Orthorhombic SrCaHgP2 from first principles

SrCaHgP2 was modelled from SrCaMgP2 (Cmc21) by replacing Mg by Hg.

Method
r2SCAN: meta-GGA DFT (our DFT code), gave the structure
HSE06: hybrid DFT (our DFT code), at the r2SCAN geometry

Computing times, on virtual CPUs of a shared AMD EPYC server
Method | k-points | One run
r2SCAN (our DFT code) | 6×4×6 | 1.7 min on 1 CPU
r2SCAN+D3(BJ) (our DFT code) | 6×4×6 | 83 s on 1 CPU
HSE06 (our DFT code) | 3×2×3 | 65 s on 1 CPU
DD-r2SCANH (VASP) | 3×2×3 | not given
One run is the wall time to compute the 10-atom cell from scratch, at fixed geometry with those k-points, plus any analysis of its bands, orbitals and charges, which differs between methods. One run of DD-r2SCANH (VASP) leaves out the run for its permittivity.

Spin-orbit coupling is left out of the properties listed below, though the crystal holds Hg. The formation energy's elemental references include orthorhombic P. For the thermal conductivity, force constants were fitted to randomly displaced supercells, with k-meshes of their own, for the phonons' Boltzmann equation with three-phonon, four-phonon and isotope scattering. The crystal is perfect, ordered and at its 0 K volume, and conduction and scattering by electrons are left out. With r2SCAN or PBEsol, half of about 90 measured crystals came within a fifth and nine in ten within a factor of 2, not counting the softest and most anharmonic, for which no value is given. Heat that tunnels between modes is added, by Wigner's formula. A random alloy can conduct several times less than an ordered one, and tens of times less if its masses differ widely. A learned potential lacks long-range dipole forces, and is typically 10 to 25% from DFT.

Properties
Property | Method and value
Band gap (eV) | r2SCAN gives 0.84, HSE06 gives 1.20
Formation energy (eV/atom) | r2SCAN gives −1.025
Volume per atom (Å³) | r2SCAN gives 24.86
Mean lattice thermal conductivity at 300 K (W/(m K)) | r2SCAN gives 1.57

In r2SCAN the gap is direct; the valence edge is mainly P p. OptB88-vdW in the program VASP disagrees on the band gap, giving 0.52 eV. PBEsol in our DFT code disagrees on the band gap, giving 0.53 eV.

Stability
At 0 K, r2SCAN finds no imaginary vibration at the zone centre.

Structure
The crystal is orthorhombic (Cmc21). Its primitive cell in extended XYZ format, in Å:
10
Lattice="4.2611 0 0 0 0 6.9284 2.1306 -8.4204 0" pbc="T T T"
Hg 2.131 -1.695 4.602
Hg 4.261 -6.726 1.137
P 2.131 -5.504 0.3
P 4.261 -2.916 3.764
P 2.131 -0.997 0.262
P 4.261 -7.423 3.727
Ca 2.131 -7.943 5.732
Ca 4.261 -0.478 2.268
Sr 2.131 -5.081 3.491
Sr 4.261 -3.34 0.027